Computed properties of Zr4IrCu (P4/mmm)

Zr4IrCu was modelled from Ti4IrCu (P4/mmm) by replacing Ti by Zr.

Method
Structure relaxed by r2SCAN in our DFT code. Also run on that structure: the hybrid HSE06 (our DFT code). Relaxed separately: PBEsol (our DFT code) and the machine-learned potential MACE-MPA-0.

Computing times, on virtual CPUs of a shared AMD EPYC server
Method | k-points | One run
r2SCAN (our DFT code) | 12×12×4 | 52 s on 1 CPU
r2SCAN (VASP) | 12×12×4 | not given
PBEsol (our DFT code) | 12×12×4 | 35 s on 1 CPU
r2SCAN+SOC (our DFT code) | 12×12×4 | 80 s on 2 CPUs
TM (VASP) | 12×12×4 | not given
HSE06 (our DFT code) | 11×11×4 | 75 s on 8 CPUs
HISS (our DFT code) | 11×11×4 | 88 s on 8 CPUs
MACE-MPA-0 | n/a | under 1 s on 1 CPU
One run is the wall time to compute the 6-atom cell from scratch, at fixed geometry with those k-points, plus any analysis of its bands, orbitals and charges, which differs between methods.

HSE06 tends to make a metal's bands too wide and its moments too large, so a GGA is often nearer to measurement. The density of states is a broadened average over interpolated bands, and can be 20% or more from the value at the Fermi level itself.

Structure
Tetragonal, P4/mmm (No. 123), with a = 3.277 Å, c = 10.885 Å
Zr 2g (0, 0, 0.3436), 2h (1/2, 1/2, 0.1513)
Cu 1d (1/2, 1/2, 1/2)
Ir 1a (0, 0, 0)

Properties
Method | Formation energy (eV/atom) | Volume per atom (Å³) | Bulk modulus (GPa) | Density of states within 0.4 eV of E_F (states/eV per atom)
r2SCAN | −0.388 | 19.48 | n/a | 0.70
HSE06 | n/a | n/a | n/a | 0.52
PBEsol | −0.353 | 18.90 | n/a | 0.79
MACE-MPA-0 | −0.356 | 19.51 | 146 | n/a

It has no band gap in r2SCAN. It has none in HSE06 or HISS either.

Stability
At 0 K, MACE-MPA-0 finds no imaginary vibration in a supercell of 24 atoms.